Relaxed structures: NaNiO2

In NaNiO2, every Ni atom was replaced by V or Mn. Each began in the structure of NaNiO2, and the atoms and the lattice relaxed within its symmetry.

NaVO2 (C2/m), spin-polarized, relaxed in PBE:
{"group": "C2/m", "cell": {"a": 5.248, "b": 2.97, "c": 5.704, "beta": 107.67}, "sites": [["Na", "2d", 0, 0.5, 0.5], ["O", "4i", 0.2338, 0.5, 0.2021], ["V", "2a", 0, 0, 0]]}

NaMnO2 (C2/m), spin-polarized, not the ground state, relaxed in PBE:
{"group": "C2/m", "cell": {"a": 5.89, "b": 2.869, "c": 5.928, "beta": 114.83}, "sites": [["Mn", "2a", 0, 0, 0], ["Na", "2d", 0, 0.5, 0.5], ["O", "4i", 0.1977, 0.5, 0.2078]]}

NaMnO2 (C2/m), held on the lattice of NaNiO2, spin-polarized, relaxed in PBE:
{"group": "C2/m", "cell": {"a": 5.48, "b": 2.857, "c": 5.621, "beta": 111.38}, "sites": [["Mn", "2a", 0, 0, 0], ["Na", "2d", 0, 0.5, 0.5], ["O", "4i", 0.2056, 0.5, 0.2092]]}
